Relaxed structures: ScIn2AlO6

In ScIn2AlO6, every In atom was replaced by Y or Lu. Each began in the structure of ScIn2AlO6, and the atoms and the lattice relaxed within its symmetry.

ScIn2AlO6 (C2/m), relaxed in PBEsol (our DFT code):
{"group": "C2/m", "cell": {"a": 9.267, "b": 5.455, "c": 5.182, "beta": 122.9}, "sites": [["Al", "2b", 0, 0.5, 0], ["In", "4i", 0.2492, 0, 0.2116], ["O", "4i", 0.2395, 0.5, 0.3831], ["O", "8j", 0.0757, 0.2593, 0.8404], ["Sc", "2c", 0, 0, 0.5]]}

ScIn2AlO6 (C2/m), relaxed in r2SCAN (our DFT code):
{"group": "C2/m", "cell": {"a": 9.274, "b": 5.456, "c": 5.182, "beta": 122.73}, "sites": [["Al", "2b", 0, 0.5, 0], ["In", "4i", 0.249, 0, 0.2107], ["O", "4i", 0.2389, 0.5, 0.3833], ["O", "8j", 0.0761, 0.2597, 0.8415], ["Sc", "2c", 0, 0, 0.5]]}

ScIn2AlO6 (C2/m), relaxed in LDA (Quantum ESPRESSO):
{"group": "C2/m", "cell": {"a": 9.164, "b": 5.401, "c": 5.132, "beta": 122.99}, "sites": [["Al", "2b", 0, 0.5, 0], ["In", "4i", 0.2492, 0, 0.2116], ["O", "4i", 0.2392, 0.5, 0.3835], ["O", "8j", 0.0762, 0.2593, 0.841], ["Sc", "2c", 0, 0, 0.5]]}

ScIn2AlO6 (C2/m), relaxed in SG4 (VASP):
{"group": "C2/m", "cell": {"a": 9.266, "b": 5.454, "c": 5.191, "beta": 122.93}, "sites": [["Al", "2b", 0, 0.5, 0], ["In", "4i", 0.2491, 0, 0.2122], ["O", "4i", 0.239, 0.5, 0.3814], ["O", "8j", 0.0753, 0.2595, 0.8404], ["Sc", "2c", 0, 0, 0.5]]}

ScIn2AlO6 (C2/m), relaxed in r2SCAN+D3(BJ)-ATM (our DFT code):
{"group": "C2/m", "cell": {"a": 9.252, "b": 5.444, "c": 5.175, "beta": 122.78}, "sites": [["Al", "2b", 0, 0.5, 0], ["In", "4i", 0.249, 0, 0.2111], ["O", "4i", 0.2387, 0.5, 0.3827], ["O", "8j", 0.0759, 0.2597, 0.8413], ["Sc", "2c", 0, 0, 0.5]]}

ScY2AlO6 (C2/m), relaxed in PBEsol (our DFT code):
{"group": "C2/m", "cell": {"a": 9.303, "b": 5.37, "c": 5.376, "beta": 123.75}, "sites": [["Al", "2b", 0, 0.5, 0], ["O", "4i", 0.2394, 0.5, 0.3541], ["O", "8j", 0.0649, 0.2577, 0.8278], ["Sc", "2c", 0, 0, 0.5], ["Y", "4i", 0.2467, 0, 0.2218]]}

ScY2AlO6 (C2/m), relaxed in r2SCAN (our DFT code):
{"group": "C2/m", "cell": {"a": 9.335, "b": 5.389, "c": 5.392, "beta": 123.75}, "sites": [["Al", "2b", 0, 0.5, 0], ["O", "4i", 0.239, 0.5, 0.3523], ["O", "8j", 0.0638, 0.2583, 0.8272], ["Sc", "2c", 0, 0, 0.5], ["Y", "4i", 0.2467, 0, 0.2228]]}

ScY2AlO6 (C2/m), relaxed in LDA (Quantum ESPRESSO):
{"group": "C2/m", "cell": {"a": 9.217, "b": 5.317, "c": 5.343, "beta": 123.86}, "sites": [["Al", "2b", 0, 0.5, 0], ["O", "4i", 0.2392, 0.5, 0.3526], ["O", "8j", 0.0645, 0.2576, 0.8274], ["Sc", "2c", 0, 0, 0.5], ["Y", "4i", 0.2465, 0, 0.2227]]}

ScY2AlO6 (C2/m), relaxed in SG4 (VASP):
{"group": "C2/m", "cell": {"a": 9.3, "b": 5.372, "c": 5.378, "beta": 123.74}, "sites": [["Al", "2b", 0, 0.5, 0], ["O", "4i", 0.2389, 0.5, 0.3537], ["O", "8j", 0.0649, 0.258, 0.8281], ["Sc", "2c", 0, 0, 0.5], ["Y", "4i", 0.2466, 0, 0.2217]]}

ScY2AlO6 (C2/m), relaxed in r2SCAN+D3(BJ)-ATM (our DFT code):
{"group": "C2/m", "cell": {"a": 9.313, "b": 5.376, "c": 5.385, "beta": 123.81}, "sites": [["Al", "2b", 0, 0.5, 0], ["O", "4i", 0.2388, 0.5, 0.3517], ["O", "8j", 0.0635, 0.2582, 0.827], ["Sc", "2c", 0, 0, 0.5], ["Y", "4i", 0.2466, 0, 0.2232]]}

ScLu2AlO6 (C2/m), relaxed in HSE06 (our DFT code):
{"group": "C2/m", "cell": {"a": 9.278, "b": 5.366, "c": 5.309, "beta": 123.06}, "sites": [["Al", "2b", 0, 0.5, 0], ["Lu", "4i", 0.2468, 0, 0.2153], ["O", "4i", 0.2392, 0.5, 0.3629], ["O", "8j", 0.0695, 0.2582, 0.833], ["Sc", "2c", 0, 0, 0.5]]}

ScLu2AlO6 (C2/m), relaxed in PBEsol (our DFT code):
{"group": "C2/m", "cell": {"a": 9.249, "b": 5.351, "c": 5.299, "beta": 123.13}, "sites": [["Al", "2b", 0, 0.5, 0], ["Lu", "4i", 0.2468, 0, 0.2147], ["O", "4i", 0.2393, 0.5, 0.3646], ["O", "8j", 0.0706, 0.2579, 0.8338], ["Sc", "2c", 0, 0, 0.5]]}

ScLu2AlO6 (C2/m), relaxed in SG4 (VASP):
{"group": "C2/m", "cell": {"a": 9.256, "b": 5.355, "c": 5.315, "beta": 123.2}, "sites": [["Al", "2b", 0, 0.5, 0], ["Lu", "4i", 0.2466, 0, 0.2156], ["O", "4i", 0.2388, 0.5, 0.3622], ["O", "8j", 0.0696, 0.2581, 0.8332], ["Sc", "2c", 0, 0, 0.5]]}

ScLu2AlO6 (C2/m), relaxed in r2SCAN+D3(BJ)-ATM (our DFT code):
{"group": "C2/m", "cell": {"a": 9.249, "b": 5.351, "c": 5.303, "beta": 123.13}, "sites": [["Al", "2b", 0, 0.5, 0], ["Lu", "4i", 0.2467, 0, 0.2155], ["O", "4i", 0.2386, 0.5, 0.3631], ["O", "8j", 0.0699, 0.2584, 0.8337], ["Sc", "2c", 0, 0, 0.5]]}

ScY2AlO6 (C2/m), held on the lattice of ScIn2AlO6, relaxed in HSE06 (our DFT code):
{"group": "C2/m", "cell": {"a": 9.264, "b": 5.454, "c": 5.163, "beta": 122.6}, "sites": [["Al", "2b", 0, 0.5, 0], ["O", "4i", 0.2397, 0.5, 0.3511], ["O", "8j", 0.0643, 0.2595, 0.8263], ["Sc", "2c", 0, 0, 0.5], ["Y", "4i", 0.2489, 0, 0.2198]]}

ScY2AlO6 (C2/m), held on the lattice of ScIn2AlO6, relaxed in PBEsol (our DFT code):
{"group": "C2/m", "cell": {"a": 9.267, "b": 5.455, "c": 5.182, "beta": 122.9}, "sites": [["Al", "2b", 0, 0.5, 0], ["O", "4i", 0.24, 0.5, 0.3517], ["O", "8j", 0.0647, 0.2591, 0.8266], ["Sc", "2c", 0, 0, 0.5], ["Y", "4i", 0.2489, 0, 0.2201]]}

ScY2AlO6 (C2/m), held on the lattice of ScIn2AlO6, relaxed in r2SCAN (our DFT code):
{"group": "C2/m", "cell": {"a": 9.274, "b": 5.456, "c": 5.182, "beta": 122.73}, "sites": [["Al", "2b", 0, 0.5, 0], ["O", "4i", 0.2394, 0.5, 0.3493], ["O", "8j", 0.0634, 0.2597, 0.8257], ["Sc", "2c", 0, 0, 0.5], ["Y", "4i", 0.2487, 0, 0.221]]}

ScY2AlO6 (C2/m), held on the lattice of ScIn2AlO6, relaxed in SG4 (VASP):
{"group": "C2/m", "cell": {"a": 9.266, "b": 5.454, "c": 5.191, "beta": 122.93}, "sites": [["Al", "2b", 0, 0.5, 0], ["O", "4i", 0.2395, 0.5, 0.3514], ["O", "8j", 0.0647, 0.2593, 0.827], ["Sc", "2c", 0, 0, 0.5], ["Y", "4i", 0.2488, 0, 0.2202]]}

ScY2AlO6 (C2/m), held on the lattice of ScIn2AlO6, relaxed in r2SCAN+D3(BJ)-ATM (our DFT code):
{"group": "C2/m", "cell": {"a": 9.252, "b": 5.444, "c": 5.175, "beta": 122.78}, "sites": [["Al", "2b", 0, 0.5, 0], ["O", "4i", 0.2393, 0.5, 0.3488], ["O", "8j", 0.0631, 0.2596, 0.8255], ["Sc", "2c", 0, 0, 0.5], ["Y", "4i", 0.2487, 0, 0.2213]]}
